Monoclinic Hf4ZrC5 from first principles

The starting structure is that of HfC (Fm-3m), with 1/5 of the Hf replaced by Zr in one ordered arrangement.

Structure relaxed by PBEsol in a DFT program. Relaxed separately: the machine-learned potential PET-OMAD-S.

Computing times, on virtual CPUs of a shared Intel Xeon (Granite Rapids) server
Method | k-points | One run
PBEsol | 10×10×10 | 72 s on 8 CPUs
r2SCAN | 10×10×10 | 2.6 min on 2 CPUs
PET-OMAD-S | n/a | under 1 s on 1 CPU
One run is the wall time to compute the 10-atom cell from scratch, at fixed geometry with those k-points, plus any analysis of its bands, orbitals and charges, which differs between methods.

The density of states is a broadened average over interpolated bands, and can be 20% or more from the value at the Fermi level itself. The formation energy's elemental references include diamond-cubic C.

Property | PBEsol | PET-OMAD-S
Formation energy (eV/atom) | −0.991 | −0.994
Volume per atom (Å³) | 12.32 | 12.34
Bulk modulus (GPa) | n/a | 223
Density of states at E_F (states/eV per atom) | 0.15 | n/a

It has no band gap in PBEsol, and the states at the Fermi level are mainly C p and Hf d.

At 0 K, PET-OMAD-S finds no imaginary vibration in a supercell of 80 atoms.

{"space_group": "C2/m (No. 12)", "abc_angstrom": [10.833, 3.267, 8], "angles": [90, 119.51, 90], "sites": [["C", "4i", 0.3989, 0, 0.1011], ["C", "4i", 0.2008, 0, 0.3017], ["C", "2c", 0, 0, 0.5], ["Zr", "2a", 0, 0, 0], ["Hf", "4i", 0.2001, 0, 0.7993], ["Hf", "4i", 0.5998, 0, 0.4]]}